Relaxed structures: Co6Pd

The amount of Pt in Co6Pd was varied, by putting it in place of one Co atom (site 2 of 6) in cells of 56 and 14 atoms. In each cell the atoms and the lattice relaxed.

Co6Pd (P-3m1), spin-polarized, relaxed in rVV10 (VASP):
{"group": "P-3m1", "cell": {"a": 2.574, "c": 28.803}, "sites": [["Co", "2d", "1/3", "2/3", 0.2577], ["Co", "2d", "1/3", "2/3", 0.3963], ["Co", "2d", "1/3", "2/3", 0.5345], ["Co", "2d", "1/3", "2/3", 0.6724], ["Co", "2d", "1/3", "2/3", 0.8101], ["Co", "2d", "1/3", "2/3", 0.9665], ["Pd", "2d", "1/3", "2/3", 0.1118]]}

Co6Pd (P-3m1), spin-polarized, relaxed in HSEsol (our DFT code):
{"group": "P-3m1", "cell": {"a": 2.647, "c": 28.186}, "sites": [["Co", "2d", "1/3", "2/3", 0.2531], ["Co", "2d", "1/3", "2/3", 0.3934], ["Co", "2d", "1/3", "2/3", 0.5335], ["Co", "2d", "1/3", "2/3", 0.6737], ["Co", "2d", "1/3", "2/3", 0.8138], ["Co", "2d", "1/3", "2/3", 0.9666], ["Pd", "2d", "1/3", "2/3", 0.11]]}

Co6Pd (P-3m1), spin-polarized, relaxed in HSE06 (our DFT code) (doubtful):
{"group": "P-3m1", "cell": {"a": 2.692, "c": 28.512}, "sites": [["Co", "2d", "1/3", "2/3", 0.2531], ["Co", "2d", "1/3", "2/3", 0.3935], ["Co", "2d", "1/3", "2/3", 0.5336], ["Co", "2d", "1/3", "2/3", 0.6738], ["Co", "2d", "1/3", "2/3", 0.8142], ["Co", "2d", "1/3", "2/3", 0.9663], ["Pd", "2d", "1/3", "2/3", 0.11]]}

Co6Pd (P-3m1), spin-polarized, relaxed in vdW-DF (SIESTA):
{"group": "P-3m1", "cell": {"a": 2.602, "c": 29.127}, "sites": [["Co", "2d", "1/3", "2/3", 0.2579], ["Co", "2d", "1/3", "2/3", 0.3964], ["Co", "2d", "1/3", "2/3", 0.5344], ["Co", "2d", "1/3", "2/3", 0.6723], ["Co", "2d", "1/3", "2/3", 0.8098], ["Co", "2d", "1/3", "2/3", 0.9666], ["Pd", "2d", "1/3", "2/3", 0.1119]]}

Pt substituting for Co (site 2 of 6) in Co6Pd (P-3m1), 2.08% Pt, spin-polarized, relaxed in PBEsol (our DFT code):
{"group": "P3m1", "cell": {"a": 5.056, "c": 28.351}, "sites": [["Co", "1a", 0, 0, 0.2583], ["Co", "1a", 0, 0, 0.3964], ["Co", "1a", 0, 0, 0.5342], ["Co", "1a", 0, 0, 0.6717], ["Co", "1a", 0, 0, 0.8085], ["Co", "1c", "2/3", "1/3", 0.0349], ["Co", "1c", "2/3", "1/3", 0.1906], ["Co", "1c", "2/3", "1/3", 0.3278], ["Co", "1c", "2/3", "1/3", 0.4654], ["Co", "1c", "2/3", "1/3", 0.6031], ["Co", "1c", "2/3", "1/3", 0.7412], ["Co", "3d", 0, 0.5, 0.5342], ["Co", "3d", 0.0001, 0.5, 0.3964], ["Co", "3d", 0.0028, 0.5014, 0.9671], ["Co", "3d", 0.1666, 0.3333, 0.6032], ["Co", "3d", 0.1666, 0.3333, 0.3278], ["Co", "3d", 0.1666, 0.3333, 0.4654], ["Co", "3d", 0.1669, 0.3338, 0.1906], ["Co", "3d", 0.167, 0.3341, 0.7412], ["Co", "3d", 0.1706, 0.3412, 0.0363], ["Co", "3d", 0.5, 0, 0.2584], ["Co", "3d", 0.5001, 0.0002, 0.6717], ["Co", "3d", 0.5008, 0.0016, 0.8091], ["Pd", "1a", 0, 0, 0.1131], ["Pd", "1c", "2/3", "1/3", 0.8887], ["Pd", "3d", 0.1672, 0.3344, 0.8853], ["Pd", "3d", 0.5001, 0.0003, 0.1133], ["Pt", "1a", 0, 0, 0.9662]]}

Pt substituting for Co (site 2 of 6) in Co6Pd (P-3m1), 8.33% Pt, spin-polarized, relaxed in PBEsol (our DFT code):
14
Lattice="2.5562 0 0 -1.2781 2.2138 0 0 0 28.5506" pbc="T T T"
Co 1.278 0.738 1.217
Pd 0 1.476 3.378
Co 1.278 0.738 5.546
Co 0 1.476 7.455
Co 1.278 0.738 9.411
Co 0 1.476 11.343
Co 1.278 0.738 13.285
Co 0 1.476 15.222
Co 1.278 0.738 17.167
Co 0 1.476 19.095
Co 1.278 0.738 21.057
Co 0 1.476 22.961
Pd 1.278 0.738 25.114
Pt 0 1.476 27.603
